Orthorhombic Sr3LaBi2 from first principles

Sr3LaBi2 was built from Sr2Bi (I4/mmm) by replacing 25% of the Sr by La in an ordered pattern.

VASP relaxed the cell in r2SCAN, with PBE PAW potentials (Sr_sv, La, Bi_d), a 450 eV cutoff, Gaussian smearing of 0.1 eV. A copy was also relaxed with PBEsol (VASP) and the machine-learned potential SevenNet-0.

Computing times, on virtual CPUs of a shared Intel Xeon server
Method | k-points | One run
r2SCAN (VASP) | 8×8×8 | not given
r2SCAN (GPAW) | 8×8×8 | 20 min on 8 CPUs
PBEsol (VASP) | 8×8×8 | not given
SevenNet-0 | n/a | under 1 s on 1 CPU
One run is the wall time to compute the 6-atom cell from scratch, at fixed geometry with those k-points, plus any analysis of its bands, orbitals and charges, which differs between methods.

The density of states is a broadened average over interpolated bands, and can be 20% or more from the value at the Fermi level itself.

{"space_group": "Immm (No. 71)", "abc_angstrom": [4.981, 5.129, 18.025], "angles": [90, 90, 90], "sites": [["La", "2b", 0.5, 0, 0], ["Sr", "2d", 0, 0.5, 0], ["Sr", "4i", 0, 0, 0.3236], ["Bi", "4i", 0, 0, 0.1342]]}

At 0 K, SevenNet-0 finds a vibration that is very soft or unstable. Its r2SCAN energy of mixing from Sr2Bi and La2Bi in the I4/mmm structure is +53 meV/atom.

Property | r2SCAN | PBEsol | SevenNet-0
Formation energy (eV/atom) | −0.885 | −0.738 | −0.755
Volume per atom (Å³) | 38.37 | 36.67 | 39.21
Bulk modulus (GPa) | n/a | n/a | 25
Density of states within 0.4 eV of E_F (states/eV per atom) | 0.75 | 0.81 | n/a

It has no band gap in r2SCAN, and the states at the Fermi level are mainly La d and Sr d.